Relaxed structures: Cu2HgSnTe4

The Cu and Hg atoms of Cu2HgSnTe4 were arranged in different patterns on the sites that they share. All patterns used one cell of 16 atoms with 6 of these sites, and the atoms and the lattice relaxed.

Cu2HgSnTe4 (Fmm2), relaxed in r2SCAN (VASP):
{"group": "Fmm2", "cell": {"a": 8.84, "b": 8.867, "c": 12.377}, "sites": [["Cu", "8b", 0.25, 0.25, 0.2502], ["Hg", "4a", 0, 0, 0.0002], ["Sn", "4a", 0, 0, 0.5], ["Te", "8c", 0, 0.2473, 0.6423], ["Te", "8d", 0.2474, 0, 0.3573]]}

Cu2HgSnTe4 (Fmm2), relaxed in BEEF-vdW (VASP):
{"group": "Fmm2", "cell": {"a": 9.043, "b": 9.07, "c": 12.583}, "sites": [["Cu", "8b", 0.25, 0.25, 0.2501], ["Hg", "4a", 0, 0, 0.0004], ["Sn", "4a", 0, 0, 0.4999], ["Te", "8c", 0, 0.246, 0.6426], ["Te", "8d", 0.2461, 0, 0.3571]]}

Cu2HgSnTe4 (Fmm2), relaxed in HSE06 (VASP):
{"group": "Fmm2", "cell": {"a": 8.868, "b": 8.878, "c": 12.343}, "sites": [["Cu", "8b", 0.25, 0.25, 0.25], ["Hg", "4a", 0, 0, 0.9998], ["Sn", "4a", 0, 0, 0.5003], ["Te", "8c", 0, 0.2456, 0.6398], ["Te", "8d", 0.245, 0, 0.3602]]}

Cu2HgSnTe4 (Fmm2), relaxed in BLYP (SIESTA):
{"group": "Fmm2", "cell": {"a": 9.152, "b": 9.179, "c": 12.694}, "sites": [["Cu", "8b", 0.25, 0.25, 0.2501], ["Hg", "4a", 0, 0, 0.0005], ["Sn", "4a", 0, 0, 0.4998], ["Te", "8c", 0, 0.2495, 0.643], ["Te", "8d", 0.2499, 0, 0.3568]]}

Cu2HgSnTe4 (C2), relaxed in r2SCAN (VASP):
{"group": "C2", "cell": {"a": 8.807, "b": 12.487, "c": 6.228, "beta": 134.98}, "sites": [["Cu", "2a", 0, 0.0005, 0], ["Cu", "2b", 0, 0.7507, 0.5], ["Hg", "2b", 0, 0.2493, 0.5], ["Sn", "2a", 0, 0.4995, 0], ["Te", "4c", 0.2141, 0.8747, 0.9629], ["Te", "4c", 0.2472, 0.6253, 0.533]]}

Cu2HgSnTe4 (C2), relaxed in PBEsol (VASP):
{"group": "C2", "cell": {"a": 8.736, "b": 12.377, "c": 6.177, "beta": 134.98}, "sites": [["Cu", "2a", 0, 0.0003, 0], ["Cu", "2b", 0, 0.7504, 0.5], ["Hg", "2b", 0, 0.2495, 0.5], ["Sn", "2a", 0, 0.4996, 0], ["Te", "4c", 0.2117, 0.8741, 0.962], ["Te", "4c", 0.2489, 0.626, 0.5369]]}

Cu2HgSnTe4 (C2), relaxed in BEEF-vdW (VASP):
{"group": "C2", "cell": {"a": 8.985, "b": 12.772, "c": 6.354, "beta": 134.99}, "sites": [["Cu", "2a", 0, 0.0003, 0], ["Cu", "2b", 0, 0.7503, 0.5], ["Hg", "2b", 0, 0.2496, 0.5], ["Sn", "2a", 0, 0.4997, 0], ["Te", "4c", 0.2141, 0.8752, 0.9612], ["Te", "4c", 0.246, 0.6248, 0.5317]]}

Cu2HgSnTe4 (C2), relaxed in HSE06 (VASP):
{"group": "C2", "cell": {"a": 8.822, "b": 12.467, "c": 6.24, "beta": 134.95}, "sites": [["Cu", "2a", 0, 0.9999, 0], ["Cu", "2b", 0, 0.7501, 0.5], ["Hg", "2b", 0, 0.2497, 0.5], ["Sn", "2a", 0, 0.4999, 0], ["Te", "4c", 0.2228, 0.8756, 0.4777], ["Te", "4c", 0.2447, 0.6246, 0.9672]]}

Cu2HgSnTe4 (C2), relaxed in BLYP (SIESTA):
{"group": "C2", "cell": {"a": 9.09, "b": 12.878, "c": 6.427, "beta": 134.96}, "sites": [["Cu", "2a", 0, 0.0001, 0], ["Cu", "2b", 0, 0.75, 0.5], ["Hg", "2b", 0, 0.2502, 0.5], ["Sn", "2a", 0, 0.4999, 0], ["Te", "4c", 0.2129, 0.8732, 0.9646], ["Te", "4c", 0.2487, 0.1267, 0.4618]]}

Cu2HgSnTe4 (Aem2), relaxed in PBEsol (VASP):
{"group": "Aem2", "cell": {"a": 8.758, "b": 8.712, "c": 12.374}, "sites": [["Cu", "4b", 0.5, 0, 0.4934], ["Cu", "4c", 0.2682, 0.25, 0.7499], ["Hg", "4a", 0, 0, 0.009], ["Sn", "4c", 0.2585, 0.25, 0.2507], ["Te", "4c", 0.0242, 0.25, 0.8633], ["Te", "4c", 0.4856, 0.25, 0.8878], ["Te", "8d", 0.2741, 0.019, 0.623]]}

Cu2HgSnTe4 (Aem2), relaxed in BEEF-vdW (VASP):
{"group": "Aem2", "cell": {"a": 9.011, "b": 8.94, "c": 12.79}, "sites": [["Cu", "4b", 0.5, 0, 0.4927], ["Cu", "4c", 0.2678, 0.25, 0.7499], ["Hg", "4a", 0, 0, 0.0101], ["Sn", "4c", 0.2592, 0.25, 0.2511], ["Te", "4c", 0.0202, 0.25, 0.8619], ["Te", "4c", 0.4878, 0.25, 0.8862], ["Te", "8d", 0.2746, 0.0158, 0.6241]]}

Cu2HgSnTe4 (Aem2), relaxed in HSE06 (VASP):
{"group": "Aem2", "cell": {"a": 8.826, "b": 8.812, "c": 12.484}, "sites": [["Cu", "4b", 0.5, 0, 0.4926], ["Cu", "4c", 0.2651, 0.25, 0.7496], ["Hg", "4a", 0, 0, 0.0092], ["Sn", "4c", 0.2619, 0.25, 0.251], ["Te", "4c", 0.0128, 0.25, 0.8632], ["Te", "4c", 0.4902, 0.25, 0.885], ["Te", "8d", 0.2709, 0.0108, 0.6247]]}

Cu2HgSnTe4 (Aem2), relaxed in BLYP (SIESTA):
{"group": "Aem2", "cell": {"a": 9.111, "b": 9.068, "c": 12.887}, "sites": [["Cu", "4b", 0.5, 0, 0.4939], ["Cu", "4c", 0.266, 0.25, 0.7501], ["Hg", "4a", 0, 0, 0.0082], ["Sn", "4c", 0.2584, 0.25, 0.2506], ["Te", "4c", 0.0233, 0.25, 0.8658], ["Te", "4c", 0.484, 0.25, 0.8868], ["Te", "8d", 0.2716, 0.0194, 0.6223]]}

Cu2HgSnTe4 (Ama2), relaxed in PBEsol (VASP):
{"group": "Ama2", "cell": {"a": 8.702, "b": 8.753, "c": 12.386}, "sites": [["Cu", "4a", 0, 0, 0.5064], ["Cu", "4b", 0.25, 0.2384, 0.7511], ["Hg", "4a", 0, 0, 0.9914], ["Sn", "4b", 0.25, 0.2601, 0.2491], ["Te", "4b", 0.25, 0.0201, 0.6141], ["Te", "4b", 0.25, 0.4815, 0.6351], ["Te", "8c", 0.0181, 0.2712, 0.8764]]}

Cu2HgSnTe4 (Ama2), relaxed in BEEF-vdW (VASP):
{"group": "Ama2", "cell": {"a": 8.948, "b": 9.001, "c": 12.786}, "sites": [["Cu", "4a", 0, 0, 0.5083], ["Cu", "4b", 0.25, 0.238, 0.7511], ["Hg", "4a", 0, 0, 0.9898], ["Sn", "4b", 0.25, 0.2582, 0.2489], ["Te", "4b", 0.25, 0.017, 0.6162], ["Te", "4b", 0.25, 0.4836, 0.6352], ["Te", "8c", 0.0154, 0.2718, 0.8752]]}

Cu2HgSnTe4 (Ama2), relaxed in HSE06 (VASP):
{"group": "Ama2", "cell": {"a": 8.829, "b": 8.828, "c": 12.467}, "sites": [["Cu", "4a", 0, 0, 0.5086], ["Cu", "4b", 0.25, 0.238, 0.7507], ["Hg", "4a", 0, 0, 0.9901], ["Sn", "4b", 0.25, 0.2585, 0.2498], ["Te", "4b", 0.25, 0.0095, 0.6177], ["Te", "4b", 0.25, 0.4876, 0.6337], ["Te", "8c", 0.0107, 0.2693, 0.8747]]}

Cu2HgSnTe4 (Ama2), relaxed in BLYP (SIESTA):
{"group": "Ama2", "cell": {"a": 9.083, "b": 9.103, "c": 12.861}, "sites": [["Cu", "4a", 0, 0, 0.5065], ["Cu", "4b", 0.25, 0.2395, 0.7506], ["Hg", "4a", 0, 0, 0.9924], ["Sn", "4b", 0.25, 0.2576, 0.2497], ["Te", "4b", 0.25, 0.0196, 0.6141], ["Te", "4b", 0.25, 0.4814, 0.6328], ["Te", "8c", 0.0187, 0.2693, 0.877]]}
